Relaxed structures: PdGe

Superlattices of PdGe and PdSi were built with (010) interfaces. Each has n planes of Ge and then n of Si, and n was varied. Each stands free: its atoms and lattice relaxed, so the two kinds of layer share one in-plane lattice. The two pure crystals are given unstrained, in the same structure.

Pd2SiGe (Pmc21), 1 + 1 superlattice, relaxed in PBE (GPAW):
{"group": "Pmc2_1", "cell": {"a": 3.501, "b": 6.275, "c": 5.763}, "sites": [["Ge", "2b", 0.5, 0.1752, 0.8199], ["Pd", "2a", 0, 0.0638, 0.5], ["Pd", "2b", 0.5, 0.4442, 0.4951], ["Si", "2a", 0, 0.3257, 0.185]]}
